Relaxed structures: B5N3As2

One point defect at a time was put into B5N3As2: N vacancy (site 3 of 3); B-on-As antisite (site 2 of 2). The perfect cell has 40 atoms. Its lattice was held, and the atoms relaxed.

A neutral N vacancy (site 3 of 3) in B5N3As2 (R3m), 40-atom cell, relaxed in PBEsol (VASP):
{"group": "R3m", "cell": {"a": 5.816, "c": 36.017}, "sites": [["As", "3a", 0, 0, 0.2586], ["As", "3a", 0, 0, 0.8435], ["As", "9b", 0.1667, 0.3334, 0.5913], ["As", "9b", 0.1767, 0.3535, 0.1771], ["B", "3a", 0, 0, 0.0952], ["B", "3a", 0, 0, 0.3162], ["B", "3a", 0, 0, 0.441], ["B", "3a", 0, 0, 0.7054], ["B", "3a", 0, 0, 0.8992], ["B", "9b", 0.0001, 0.5, 0.4842], ["B", "9b", 0.0024, 0.5012, 0.8996], ["B", "9b", 0.1672, 0.3343, 0.6493], ["B", "9b", 0.1675, 0.3351, 0.0393], ["B", "9b", 0.1694, 0.3389, 0.43], ["N", "3a", 0, 0, 0.0527], ["N", "3a", 0, 0, 0.6621], ["N", "9b", 0.0007, 0.5003, 0.6626], ["N", "9b", 0.004, 0.502, 0.4425], ["N", "9b", 0.1675, 0.335, 0.3858]]}

A neutral B-on-As antisite (site 2 of 2) in B5N3As2 (R3m), 40-atom cell, relaxed in PBEsol (VASP):
{"group": "R3m", "cell": {"a": 5.816, "c": 36.017}, "sites": [["As", "3a", 0, 0, 0.8429], ["As", "9b", 0.0027, 0.5013, 0.2568], ["As", "9b", 0.0033, 0.5016, 0.8454], ["B", "3a", 0, 0, 0.0933], ["B", "3a", 0, 0, 0.2591], ["B", "3a", 0, 0, 0.3083], ["B", "3a", 0, 0, 0.4853], ["B", "3a", 0, 0, 0.7033], ["B", "3a", 0, 0, 0.8984], ["B", "9b", 0.0007, 0.5003, 0.0936], ["B", "9b", 0.0434, 0.5217, 0.9023], ["B", "9b", 0.1674, 0.3348, 0.0363], ["B", "9b", 0.1685, 0.337, 0.8171], ["B", "9b", 0.1708, 0.3417, 0.6475], ["N", "3a", 0, 0, 0.051], ["N", "3a", 0, 0, 0.4422], ["N", "3a", 0, 0, 0.661], ["N", "9b", 0.0017, 0.5008, 0.0511], ["N", "9b", 0.0052, 0.5026, 0.6604], ["N", "9b", 0.1672, 0.3344, 0.7746]]}
